Relaxed structures: In2AlP3

One point defect at a time was put into In2AlP3: In-on-P antisite (next to 6 In); P vacancy (next to 3 Al and 3 In); In vacancy. The perfect cell has 24 atoms. Its lattice was held, and the atoms relaxed.

A neutral In-on-P antisite (next to 6 In) in In2AlP3 (P-3m1), 24-atom cell, relaxed in PBEsol (VASP):
{"group": "P-3m1", "cell": {"a": 7.529, "c": 9.219}, "sites": [["Al", "1a", 0, 0, 0], ["Al", "3e", 0, 0.5, 0], ["In", "1b", 0, 0, 0.5], ["In", "2d", "1/3", "2/3", 0.3269], ["In", "6i", 0.1764, 0.3529, 0.6879], ["P", "2d", "1/3", "2/3", 0.8646], ["P", "3f", 0, 0.5, 0.5], ["P", "6i", 0.1669, 0.3338, 0.1443]]}

A neutral P vacancy (next to 3 Al and 3 In) in In2AlP3 (P-3m1), 24-atom cell, relaxed in PBEsol (VASP):
{"group": "P3m1", "cell": {"a": 7.529, "c": 9.219}, "sites": [["Al", "1a", 0, 0, 0.9969], ["Al", "3d", 0.5128, 0.0257, 0.0128], ["In", "1b", "1/3", "2/3", 0.3233], ["In", "1c", "2/3", "1/3", 0.6675], ["In", "3d", 0.1655, 0.3309, 0.6709], ["In", "3d", 0.3277, 0.1638, 0.3303], ["P", "1a", 0, 0, 0.498], ["P", "1c", "2/3", "1/3", 0.1616], ["P", "3d", 0.0043, 0.5022, 0.5011], ["P", "3d", 0.1701, 0.3403, 0.1321], ["P", "3d", 0.3354, 0.1677, 0.8519]]}

A neutral In vacancy in In2AlP3 (P-3m1), 24-atom cell, relaxed in PBEsol (VASP):
{"group": "P3m1", "cell": {"a": 7.529, "c": 9.219}, "sites": [["Al", "1c", "2/3", "1/3", 0.0011], ["Al", "3d", 0.1652, 0.3304, 0.0083], ["In", "1b", "1/3", "2/3", 0.6637], ["In", "3d", 0.3301, 0.165, 0.6731], ["In", "3d", 0.5011, 0.0022, 0.3256], ["P", "1a", 0, 0, 0.8556], ["P", "1b", "1/3", "2/3", 0.1446], ["P", "1c", "2/3", "1/3", 0.5043], ["P", "3d", 0.0049, 0.5025, 0.8555], ["P", "3d", 0.1667, 0.3334, 0.5002], ["P", "3d", 0.3435, 0.1717, 0.1389]]}
